Relaxed structures: RuNiAl2

In RuNiAl2 at 6 GPa, every Al atom was replaced by Ti, Co or Cu. Each began in the structure of RuNiAl2, and the atoms and the lattice relaxed at 6 GPa within its symmetry.

RuNiAl2 (P4/mmm), at 6 GPa, relaxed in PBE (Quantum ESPRESSO):
{"group": "P4/mmm", "cell": {"a": 2.97, "c": 5.672}, "sites": [["Al", "2h", 0.5, 0.5, 0.2487], ["Ni", "1a", 0, 0, 0], ["Ru", "1b", 0, 0, 0.5]]}

RuNiTi2 (P4/mmm), at 6 GPa, relaxed in PBE (Quantum ESPRESSO):
{"group": "P4/mmm", "cell": {"a": 3.051, "c": 5.889}, "sites": [["Ni", "1a", 0, 0, 0], ["Ru", "1b", 0, 0, 0.5], ["Ti", "2h", 0.5, 0.5, 0.2451]]}

RuNiCo2 (P4/mmm), at 6 GPa, spin-polarized, relaxed in PBE (Quantum ESPRESSO):
{"group": "P4/mmm", "cell": {"a": 2.948, "c": 5.314}, "sites": [["Co", "2h", 0.5, 0.5, 0.2307], ["Ni", "1a", 0, 0, 0], ["Ru", "1b", 0, 0, 0.5]]}

RuNiCu2 (P4/mmm), at 6 GPa, relaxed in PBE (Quantum ESPRESSO):
{"group": "P4/mmm", "cell": {"a": 2.526, "c": 7.435}, "sites": [["Cu", "2h", 0.5, 0.5, 0.2355], ["Ni", "1a", 0, 0, 0], ["Ru", "1b", 0, 0, 0.5]]}
